Relaxed structures: AgAl

One point defect at a time was put into strained AgAl: Al vacancy; Ag vacancy; H interstitial. The perfect cell has 32 atoms. Its lattice was held, and the atoms relaxed.

AgAl (Pmmn), under -1.2% of biaxial strain in the (010) plane, relaxed in PBE:
{"group": "Pmmn", "origin": 2, "cell": {"a": 3.062, "b": 3.981, "c": 5.463}, "sites": [["Ag", "2a", 0.25, 0.25, 0.1424], ["Al", "2a", 0.25, 0.25, 0.6347]]}

A neutral Al vacancy in AgAl (Pmmn), under -1.2% of biaxial strain in the (010) plane, 32-atom cell, relaxed in PBE:
{"group": "Fmm2", "cell": {"a": 12.248, "b": 15.924, "c": 10.927}, "sites": [["Ag", "4a", 0, 0, 0.0709], ["Ag", "4a", 0, 0, 0.5718], ["Ag", "8b", 0.25, 0.25, 0.0738], ["Ag", "8c", 0, 0.2468, 0.5706], ["Ag", "8d", 0.2496, 0, 0.0703], ["Ag", "16e", 0.124, 0.1268, 0.9281], ["Ag", "16e", 0.1244, 0.1229, 0.4275], ["Al", "4a", 0, 0, 0.8189], ["Al", "8b", 0.25, 0.25, 0.3186], ["Al", "8c", 0, 0.2469, 0.318], ["Al", "8d", 0.2458, 0, 0.3189], ["Al", "16e", 0.1199, 0.122, 0.1832], ["Al", "16e", 0.1254, 0.1241, 0.6812]]}

A neutral Ag vacancy in AgAl (Pmmn), under -1.2% of biaxial strain in the (010) plane, 32-atom cell, relaxed in PBE:
{"group": "Fmm2", "cell": {"a": 12.248, "b": 15.924, "c": 10.927}, "sites": [["Ag", "4a", 0, 0, 0.5697], ["Ag", "8b", 0.25, 0.25, 0.0713], ["Ag", "8c", 0, 0.2474, 0.072], ["Ag", "8d", 0.2497, 0, 0.5723], ["Ag", "16e", 0.124, 0.1217, 0.9306], ["Ag", "16e", 0.125, 0.1266, 0.4288], ["Al", "4a", 0, 0, 0.3114], ["Al", "4a", 0, 0, 0.8193], ["Al", "8b", 0.25, 0.25, 0.316], ["Al", "8c", 0, 0.2482, 0.8196], ["Al", "8d", 0.2498, 0, 0.3189], ["Al", "16e", 0.1196, 0.1199, 0.1803], ["Al", "16e", 0.1241, 0.1258, 0.6822]]}

A neutral H interstitial in AgAl (Pmmn), under -1.2% of biaxial strain in the (010) plane, 32-atom cell, relaxed in PBE:
33
Lattice="5.4634 6.1239 0 5.4634 -6.1239 0 5.4634 0 -7.9619" pbc="T T T"
Al 8.929 1.485 -6.073
Al 8.929 4.731 -6.073
Al 8.929 -4.518 -5.997
Ag 6.235 -1.493 -5.993
Al 8.929 -1.513 -5.997
Ag 11.702 -1.486 -5.996
Ag 6.238 1.578 -5.996
Ag 11.698 1.586 -5.993
H 8.751 3.108 -5.179
Al 7.495 -3.016 -3.989
Ag 10.152 -3.016 -3.997
Ag 4.682 0.017 -4.016
Al 12.93 0.024 -4.024
Al 7.466 0.069 -4.024
Ag 10.146 0.076 -4.016
Al 7.419 3.108 -3.951
Ag 10.295 3.108 -3.877
Ag 6.284 -4.585 -1.987
Al 3.46 -1.504 -2.027
Al 8.94 -1.452 -2.015
Ag 6.284 -1.446 -1.987
Al 3.477 1.544 -2.015
Ag 6.218 1.569 -2.005
Al 8.923 1.596 -2.027
Ag 6.218 4.648 -2.005
Ag 4.696 -3.016 -0.037
Al 7.464 -3.016 -0.03
Al 1.997 0.002 -0.03
Ag 4.694 0.013 -0.035
Al 7.46 0.091 -0.03
Ag 10.157 0.08 -0.035
Ag 4.677 3.108 -0.027
Al 7.455 3.108 -0.031
